Orthorhombic TiSe5 from first principles

The starting structure is a calculated one, made by putting other elements into a structure from the Materials Project or the Crystallography Open Database and relaxing it with the learned potential PET-OMat.

Method
r2SCAN+D3(BJ): meta-GGA DFT (VASP), gave the structure
rev-vdW-DF2: plane-wave DFT (VASP), relaxed for itself
PET-MAD-S 1.6+D3(BJ): machine-learned potential, relaxed for itself

Computing times, on virtual CPUs of a shared Intel Xeon server
Method | k-points | One run
r2SCAN+D3(BJ) (VASP) | 7×7×2 | 5.2 min on 2 CPUs
rev-vdW-DF2 (VASP) | 7×7×2 | 3.1 min on 6 CPUs
mBEEF (VASP) | 7×7×2 | 11 min on 1 CPU
r2SCAN+rVV10 (VASP) | 7×7×2 | 3.1 min on 8 CPUs
HSE06+D3(BJ) (VASP) | 4×4×1 | 5.9 min on 8 CPUs
PET-MAD-S 1.6+D3(BJ) | n/a | under 1 s on 1 CPU
One run is the wall time to compute the 12-atom cell from scratch, at fixed geometry with those k-points, plus any analysis of its bands, orbitals and charges, which differs between methods.

Optical values are for the mean permittivity over polarisations, from direct transitions, broadened by 0.1 eV or more, and lack excitons, local fields and phonons. They have a k-mesh of their own (10×10×4), which can leave them a few per cent off.

Properties
Formation energy (eV/atom): r2SCAN+D3(BJ) gives −0.644, rev-vdW-DF2 gives −0.587, PET-MAD-S 1.6+D3(BJ) gives −0.656
Volume per atom (Å³): r2SCAN+D3(BJ) gives 24.14, rev-vdW-DF2 gives 24.21, PET-MAD-S 1.6+D3(BJ) gives 24.19
Reflectance at 589 nm (%): r2SCAN+D3(BJ) gives 48.5, rev-vdW-DF2 gives 43.2
Refractive index at 589 nm: r2SCAN+D3(BJ) gives 2.54, rev-vdW-DF2 gives 2.54

It has no band gap in r2SCAN+D3(BJ).

Stability
At 0 K, rev-vdW-DF2 in the program Quantum ESPRESSO finds no imaginary vibration at the zone centre, though PET-MAD-S 1.6+D3(BJ) finds a vibration that is very soft or unstable.

Structure
The crystal is orthorhombic (Cmcm). Its primitive cell in extended XYZ format, in Å:
12
Lattice="0 -3.5623 0 0 -1.7811 6.7007 -12.135 0 0" pbc="T T T"
Ti -9.101 -3.562 2.424
Ti -3.034 -1.781 4.276
Se -9.101 -1.781 4.35
Se -3.034 -3.562 2.351
Se -11.365 -3.562 3.804
Se -0.77 -1.781 2.897
Se -5.298 -1.781 2.897
Se -6.837 -3.562 3.804
Se -4.199 -3.562 5.802
Se -7.936 -1.781 0.899
Se -10.266 -1.781 0.899
Se -1.869 -3.562 5.802